Relaxed structures: Au4Ag7

In Au4Ag7, one Au atom in 16 (11-fold site) was replaced by Cd or Pt. All runs used one cell of 44 atoms, in which the atoms and the lattice relaxed.

Au4Ag7 (P-6m2), relaxed in r2SCAN:
{"group": "P-6m2", "cell": {"a": 9.125, "c": 2.814}, "sites": [["Ag", "1c", "1/3", "2/3", 0], ["Ag", "3j", 0.3651, 0.1826, 0], ["Ag", "3k", 0.1568, 0.3136, 0.5], ["Au", "1a", 0, 0, 0], ["Au", "3k", 0.5037, 0.0074, 0.5]]}

Au4Ag7 (P-6m2), relaxed in PBEsol:
{"group": "P-6m2", "cell": {"a": 9.017, "c": 2.781}, "sites": [["Ag", "1e", "2/3", "1/3", 0], ["Ag", "3j", 0.1814, 0.3628, 0], ["Ag", "3k", 0.3144, 0.1572, 0.5], ["Au", "1a", 0, 0, 0], ["Au", "3k", 0.0085, 0.5042, 0.5]]}

Au4Ag7 (P-6m2), relaxed in r2SCAN+D3(BJ):
{"group": "P-6m2", "cell": {"a": 9.056, "c": 2.799}, "sites": [["Ag", "1e", "2/3", "1/3", 0], ["Ag", "3j", 0.1827, 0.3655, 0], ["Ag", "3k", 0.3141, 0.157, 0.5], ["Au", "1a", 0, 0, 0], ["Au", "3k", 0.0086, 0.5043, 0.5]]}

Au4Ag7 (P-6m2), relaxed in HSE06:
{"group": "P-6m2", "cell": {"a": 9.175, "c": 2.834}, "sites": [["Ag", "1e", "2/3", "1/3", 0], ["Ag", "3j", 0.1827, 0.3655, 0], ["Ag", "3k", 0.3124, 0.1562, 0.5], ["Au", "1a", 0, 0, 0], ["Au", "3k", 0.0054, 0.5027, 0.5]]}

Cd substituting for Au (11-fold site) in Au4Ag7 (P-6m2), 1 in 16, relaxed in r2SCAN:
{"group": "P-6m2", "cell": {"a": 9.119, "c": 11.298}, "sites": [["Ag", "1e", "2/3", "1/3", 0], ["Ag", "1f", "2/3", "1/3", 0.5], ["Ag", "2i", "2/3", "1/3", 0.2504], ["Ag", "3j", 0.1834, 0.3668, 0], ["Ag", "3k", 0.1822, 0.3645, 0.5], ["Ag", "6n", 0.182, 0.3639, 0.25], ["Ag", "6n", 0.3136, 0.1568, 0.3754], ["Ag", "6n", 0.3148, 0.1574, 0.1254], ["Au", "1b", 0, 0, 0.5], ["Au", "2g", 0, 0, 0.25], ["Au", "6n", 0.0079, 0.5039, 0.375], ["Au", "6n", 0.008, 0.504, 0.1253], ["Cd", "1a", 0, 0, 0]]}

Cd substituting for Au (11-fold site) in Au4Ag7 (P-6m2), 1 in 16, relaxed in PBEsol:
{"group": "P-6m2", "cell": {"a": 9.013, "c": 11.162}, "sites": [["Ag", "1e", "2/3", "1/3", 0], ["Ag", "1f", "2/3", "1/3", 0.5], ["Ag", "2i", "2/3", "1/3", 0.2504], ["Ag", "3j", 0.1822, 0.3643, 0], ["Ag", "3k", 0.1812, 0.3623, 0.5], ["Ag", "6n", 0.181, 0.362, 0.2499], ["Ag", "6n", 0.3146, 0.1573, 0.3754], ["Ag", "6n", 0.3152, 0.1576, 0.1255], ["Au", "1b", 0, 0, 0.5], ["Au", "2g", 0, 0, 0.2506], ["Au", "6n", 0.0086, 0.5043, 0.1252], ["Au", "6n", 0.0089, 0.5044, 0.375], ["Cd", "1a", 0, 0, 0]]}

Cd substituting for Au (11-fold site) in Au4Ag7 (P-6m2), 1 in 16, relaxed in r2SCAN+D3(BJ):
{"group": "P-6m2", "cell": {"a": 9.048, "c": 11.238}, "sites": [["Ag", "1e", "2/3", "1/3", 0], ["Ag", "1f", "2/3", "1/3", 0.5], ["Ag", "2i", "2/3", "1/3", 0.2504], ["Ag", "3j", 0.1833, 0.3665, 0], ["Ag", "3k", 0.1824, 0.3649, 0.5], ["Ag", "6n", 0.1822, 0.3644, 0.25], ["Ag", "6n", 0.314, 0.157, 0.3753], ["Ag", "6n", 0.3149, 0.1574, 0.1253], ["Au", "1b", 0, 0, 0.5], ["Au", "2g", 0, 0, 0.25], ["Au", "6n", 0.0089, 0.5044, 0.1252], ["Au", "6n", 0.0089, 0.5045, 0.375], ["Cd", "1a", 0, 0, 0]]}

Cd substituting for Au (11-fold site) in Au4Ag7 (P-6m2), 1 in 16, relaxed in HSE06:
{"group": "P-6m2", "cell": {"a": 9.164, "c": 11.395}, "sites": [["Ag", "1e", "2/3", "1/3", 0], ["Ag", "1f", "2/3", "1/3", 0.5], ["Ag", "2i", "2/3", "1/3", 0.2504], ["Ag", "3j", 0.1838, 0.3675, 0], ["Ag", "3k", 0.182, 0.3641, 0.5], ["Ag", "6n", 0.1818, 0.3636, 0.25], ["Ag", "6n", 0.3121, 0.1561, 0.3754], ["Ag", "6n", 0.3137, 0.1568, 0.1256], ["Au", "1b", 0, 0, 0.5], ["Au", "2g", 0, 0, 0.2505], ["Au", "6n", 0.0061, 0.503, 0.375], ["Au", "6n", 0.0062, 0.5031, 0.1253], ["Cd", "1a", 0, 0, 0]]}

Pt substituting for Au (11-fold site) in Au4Ag7 (P-6m2), 1 in 16, relaxed in r2SCAN:
{"group": "P-6m2", "cell": {"a": 9.119, "c": 11.235}, "sites": [["Ag", "1e", "2/3", "1/3", 0], ["Ag", "1f", "2/3", "1/3", 0.5], ["Ag", "2i", "2/3", "1/3", 0.2496], ["Ag", "3j", 0.1807, 0.3615, 0], ["Ag", "3k", 0.1828, 0.3656, 0.5], ["Ag", "6n", 0.183, 0.3661, 0.2501], ["Ag", "6n", 0.3112, 0.1556, 0.1238], ["Ag", "6n", 0.3125, 0.1562, 0.3745], ["Au", "1b", 0, 0, 0.5], ["Au", "2g", 0, 0, 0.2476], ["Au", "6n", 0.0069, 0.5034, 0.375], ["Au", "6n", 0.0072, 0.5036, 0.1248], ["Pt", "1a", 0, 0, 0]]}

Pt substituting for Au (11-fold site) in Au4Ag7 (P-6m2), 1 in 16, relaxed in PBEsol:
{"group": "P-6m2", "cell": {"a": 9.011, "c": 11.108}, "sites": [["Ag", "1e", "2/3", "1/3", 0], ["Ag", "1f", "2/3", "1/3", 0.5], ["Ag", "2i", "2/3", "1/3", 0.2496], ["Ag", "3j", 0.1802, 0.3604, 0], ["Ag", "3k", 0.1817, 0.3633, 0.5], ["Ag", "6n", 0.1818, 0.3636, 0.2501], ["Ag", "6n", 0.3123, 0.1562, 0.1239], ["Ag", "6n", 0.3134, 0.1567, 0.3746], ["Au", "1b", 0, 0, 0.5], ["Au", "2g", 0, 0, 0.2481], ["Au", "6n", 0.008, 0.504, 0.3751], ["Au", "6n", 0.0083, 0.5041, 0.1249], ["Pt", "1a", 0, 0, 0]]}

Pt substituting for Au (11-fold site) in Au4Ag7 (P-6m2), 1 in 16, relaxed in r2SCAN+D3(BJ):
{"group": "P-6m2", "cell": {"a": 9.049, "c": 11.174}, "sites": [["Ag", "1e", "2/3", "1/3", 0], ["Ag", "1f", "2/3", "1/3", 0.5], ["Ag", "2i", "2/3", "1/3", 0.2496], ["Ag", "3j", 0.1811, 0.3623, 0], ["Ag", "3k", 0.183, 0.366, 0.5], ["Ag", "6n", 0.1832, 0.3664, 0.2501], ["Ag", "6n", 0.3119, 0.1559, 0.1238], ["Ag", "6n", 0.3129, 0.1564, 0.3745], ["Au", "1b", 0, 0, 0.5], ["Au", "2g", 0, 0, 0.2479], ["Au", "6n", 0.0078, 0.5039, 0.375], ["Au", "6n", 0.0082, 0.5041, 0.1248], ["Pt", "1a", 0, 0, 0]]}

Pt substituting for Au (11-fold site) in Au4Ag7 (P-6m2), 1 in 16, relaxed in HSE06:
{"group": "P-6m2", "cell": {"a": 9.162, "c": 11.321}, "sites": [["Ag", "1e", "2/3", "1/3", 0], ["Ag", "1f", "2/3", "1/3", 0.5], ["Ag", "2i", "2/3", "1/3", 0.2496], ["Ag", "3j", 0.1808, 0.3616, 0], ["Ag", "3k", 0.1831, 0.3662, 0.5], ["Ag", "6n", 0.1832, 0.3663, 0.2501], ["Ag", "6n", 0.3101, 0.155, 0.1237], ["Ag", "6n", 0.3114, 0.1557, 0.3745], ["Au", "1b", 0, 0, 0.5], ["Au", "2g", 0, 0, 0.2475], ["Au", "6n", 0.0051, 0.5026, 0.375], ["Au", "6n", 0.0053, 0.5026, 0.1248], ["Pt", "1a", 0, 0, 0]]}
